Crystal record: Sr3In2SnGe (Imm2)

Sr3In2SnGe was built from Sr3Al2SnGe (Imm2) by replacing Al by In.

We optimised the atoms and lattice with plane-wave r2SCAN in VASP, keeping the symmetry. For comparison we relaxed it with PBEsol (VASP) and the machine-learned potential PET-OMat-S.

Computing times, on virtual CPUs of a shared Intel Xeon server
Method | k-points | One run
r2SCAN (VASP) | 9×9×9 | not given
r2SCAN (GPAW) | 9×9×9 | 73 min on 8 CPUs
PBEsol (VASP) | 9×9×9 | not given
PET-OMat-S | n/a | under 1 s on 1 CPU
One run is the wall time to compute the 7-atom cell from scratch, at fixed geometry with those k-points, plus any analysis of its bands, orbitals and charges, which differs between methods.

The density of states is a broadened average over interpolated bands, and can be 20% or more from the value at the Fermi level itself.

The crystal is orthorhombic (Imm2). Its primitive cell in extended XYZ format, in Å:
7
Lattice="-4.501 0 0 0 4.9575 0 2.2505 -2.4787 -10.1856" pbc="T T T"
In -2.251 0 -7.938
In -2.251 0 -5.174
Ge 0 0 -9.504
Sr 0 0 -0.034
Sr -2.251 2.479 -2.672
Sr 0 2.479 -6.535
Sn 0 0 -3.469

Method | Formation energy (eV/atom) | Volume per atom (Å³) | Bulk modulus (GPa) | Density of states at E_F (states/eV per atom)
r2SCAN | −0.659 | 32.47 | n/a | 0.27
PBEsol | −0.559 | 31.38 | n/a | 0.31
PET-OMat-S | −0.520 | 33.03 | 35 | n/a

It has no band gap in r2SCAN.

At 0 K, PET-OMat-S finds a vibration that is very soft or unstable.